Trigonal Pt6Ga8Ge from first principles

The starting structure is a calculated one from the Alexandria database (agm006041893).

Structure relaxed by r2SCAN in our DFT code. Relaxed separately: PBEsol (our DFT code) and the machine-learned potential PET-OMAD-S.

Computing times, on virtual CPUs of a shared AMD EPYC server
Method | k-points | One run
r2SCAN (our DFT code) | 6×6×6 | 2.1 min on 1 CPU
r2SCAN (VASP) | 6×6×6 | not given
PBEsol (our DFT code) | 6×6×6 | 78 s on 1 CPU
r2SCAN+SOC (our DFT code) | 6×6×6 | 80 s on 4 CPUs
HSE06 (our DFT code) | 6×6×6 | 53 s on 16 CPUs
PET-OMAD-S | n/a | under 1 s on 1 CPU
One run is the wall time to compute the 15-atom cell from scratch, at fixed geometry with those k-points, plus any analysis of its bands, orbitals and charges, which differs between methods.

The density of states is a broadened average over interpolated bands, and can be 20% or more from the value at the Fermi level itself.

data_Pt6Ga8Ge
_symmetry_space_group_name_H-M 'R-3'
_symmetry_Int_Tables_number 148
_cell_length_a 7.365
_cell_length_b 7.365
_cell_length_c 15.825
_cell_angle_alpha 90
_cell_angle_beta 90
_cell_angle_gamma 120
loop_
_atom_site_label
_atom_site_fract_x
_atom_site_fract_y
_atom_site_fract_z
Ga1 0 0 0.3338
Ga2 0.004 0.3309 0.2142
Ge1 0 0 0
Pt1 0.332 0.0001 0.0557

Property | r2SCAN | PBEsol | PET-OMAD-S
Formation energy (eV/atom) | −0.586 | −0.571 | −0.556
Volume per atom (Å³) | 16.52 | 16.39 | 16.36
Bulk modulus (GPa) | n/a | 152 | 141
Density of states within 0.4 eV of E_F (states/eV per atom) | 0.20 | 0.20 | n/a
Shear modulus (GPa) | n/a | 44 | 40
Debye temperature from elasticity (K) | n/a | 250 | 240
Highest phonon at Γ (cm⁻¹) | n/a | 231 | 226

It has no band gap in r2SCAN. It has none in HSE06 either.

At 0 K, PBEsol finds no imaginary vibration at the zone centre.